Relaxed structures: Ga2AlAs3

In Ga2AlAs3, one Ga atom in 10 was replaced by Ge or Hg. All runs used one cell of 30 atoms, in which the atoms and the lattice relaxed.

Ga2AlAs3 (Imm2), relaxed in PBEsol (GPAW):
{"group": "Imm2", "cell": {"a": 4.023, "b": 12.069, "c": 5.687}, "sites": [["Al", "2a", 0, 0, 0.9993], ["As", "2b", 0, 0.5, 0.2509], ["As", "4d", 0, 0.1663, 0.2496], ["Ga", "4d", 0, 0.3332, 0.0002]]}

Ge substituting for Ga in Ga2AlAs3 (Imm2), 1 in 10, relaxed in PBEsol (GPAW):
30
Lattice="-6.0545 6.0523 2.846 6.054 6.0522 -2.8467 -8.0797 0.0007 -5.7084" pbc="T T T"
As -4.048 4.04 -7.13
As -4.049 8.059 -7.125
Al -4.033 6.046 -5.704
Al -0.001 6.038 -5.685
Ga -8.079 10.089 -5.701
As -6.066 1.971 -4.295
As 2.022 6.047 -4.288
As -10.104 6.058 -4.296
As -6.066 6.092 -4.305
As -2.024 6.051 -4.283
As -6.056 10.099 -4.282
Ga -10.107 4.036 -2.879
Ge -6.056 4.032 -2.866
Ga -2.009 4.034 -2.857
Ga 2.02 4.031 -2.854
Ga -10.086 8.076 -2.863
Ga -6.057 8.092 -2.848
Ga -2.01 8.061 -2.847
Ga 2.012 8.051 -2.843
As -8.104 4.04 -1.419
As -4.016 4.037 -1.403
As 0.006 4.04 -1.422
As -8.077 8.068 -1.429
As -4.036 8.067 -1.433
As 0 8.07 -1.417
Ga -0.017 2.02 -0.006
Al -8.065 6.063 -0.001
Al -4.046 6.068 0.005
Al -0.014 6.052 -0.005
As -6.056 6.049 1.417

Hg substituting for Ga in Ga2AlAs3 (Imm2), 1 in 10, relaxed in PBEsol (GPAW):
30
Lattice="-6.0648 6.0368 2.8742 6.064 6.0353 -2.8727 -8.0704 -0.0002 -5.7139" pbc="T T T"
As -3.985 8.049 -7.154
As -4.032 4.024 -7.139
Al -4.014 6.049 -5.723
Al 0.001 6.038 -5.716
As -6.039 1.923 -4.362
As -6.041 6.134 -4.375
As -10.056 6.022 -4.292
As -2.01 6.036 -4.284
As 2.011 6.06 -4.279
As -6.08 10.072 -4.286
Ga 2.041 4.021 -2.879
Ga -10.082 8.027 -2.859
Ga -6.065 8.056 -2.855
Ga -10.124 4.021 -2.838
Hg -6.066 4.032 -2.844
Ga -1.984 4.02 -2.844
Ga -2.062 8.052 -2.85
Ga 2.039 8.061 -2.83
As -0.019 8.066 -1.451
As -8.176 4.03 -1.358
As -3.934 4.026 -1.363
As 0.046 4.025 -1.439
As -8.075 8.044 -1.411
As -4.059 8.021 -1.402
Ga 0.011 1.994 -0.034
Al -8.125 6.037 0.028
Al -4.029 6.023 0.044
Al 0.007 6.05 -0.027
Ga -0.028 10.057 0.008
As -6.084 6.01 1.415
